Relaxed structures: BN

Shear strain was applied to BN between [1-100] and [11-20]. The strain is the decrease of the right angle between them, in hundredths of a radian. Only the atoms relaxed in the strained cells.

BN (P63mc), +1.12% shear strain between [1-100] and [11-20], relaxed in PBEsol (VASP):
{"group": "P2_1", "cell": {"a": 2.53, "b": 4.205, "c": 2.543, "beta": 119.52}, "sites": [["B", "2a", 0.3333, 0.9997, 0.6666], ["N", "2a", 0.3333, 0.6253, 0.6676]]}

BN (P63mc), +2.25% shear strain between [1-100] and [11-20], relaxed in PBEsol (VASP):
{"group": "P2_1", "cell": {"a": 2.518, "b": 4.205, "c": 2.543, "beta": 119.03}, "sites": [["B", "2a", 0.3333, 0.9997, 0.6665], ["N", "2a", 0.3332, 0.6253, 0.6684]]}

BN (P63mc), +3.38% shear strain between [1-100] and [11-20], relaxed in PBEsol (VASP):
{"group": "P2_1", "cell": {"a": 2.505, "b": 4.205, "c": 2.543, "beta": 118.54}, "sites": [["B", "2a", 0.3332, 0.9997, 0.6664], ["N", "2a", 0.3331, 0.6253, 0.6693]]}
